Crystal record: TaMoN2 (P-3m1)

The starting structure is that of MoN (P6_3/mmc), with 1/2 of the Mo replaced by Ta in one ordered arrangement.

Method
VASP relaxed the cell in PBEsol, with PBE PAW potentials (N, Mo_sv, Ta_pv), a 520 eV cutoff, Gaussian smearing of 0.1 eV. A copy was also relaxed with the machine-learned potential PET-OMat-S.

Computing times, on virtual CPUs of a shared server
Method | k-points | One run
PBEsol (VASP) | 15×15×7 | 49 s on 1 CPU
revTPSS (VASP) | 15×15×7 | 5.4 min on 1 CPU
PET-OMat-S | n/a | under 1 s on 1 CPU
One run is the wall time to compute the 4-atom cell from scratch, at fixed geometry with those k-points, plus any analysis of its bands, orbitals and charges, which differs between methods.

The density of states is a broadened average over interpolated bands, and can be 20% or more from the value at the Fermi level itself.

Properties
Property | Method and value
Formation energy (eV/atom) | PBEsol gives −0.887, PET-OMat-S gives −0.724
Bulk modulus (GPa) | PBEsol gives 365, PET-OMat-S gives 341
Density of states within 0.4 eV of E_F (states/eV per atom) | PBEsol gives 0.38
Shear modulus (GPa) | PBEsol gives 230, PET-OMat-S gives 205

Stability
At 0 K, PBEsol finds no imaginary vibration at the zone centre, though PET-OMat-S finds it unstable, with imaginary vibration in a supercell of 16 atoms (down to 87i cm⁻¹).

Structure
{"space_group": "P-3m1 (No. 164)", "abc_angstrom": [2.867, 2.867, 5.74], "angles": [90, 90, 120], "sites": [["N", "2d", 0.6667, 0.3333, 0.2525], ["Mo", "1b", 0, 0, 0.5], ["Ta", "1a", 0, 0, 0]]}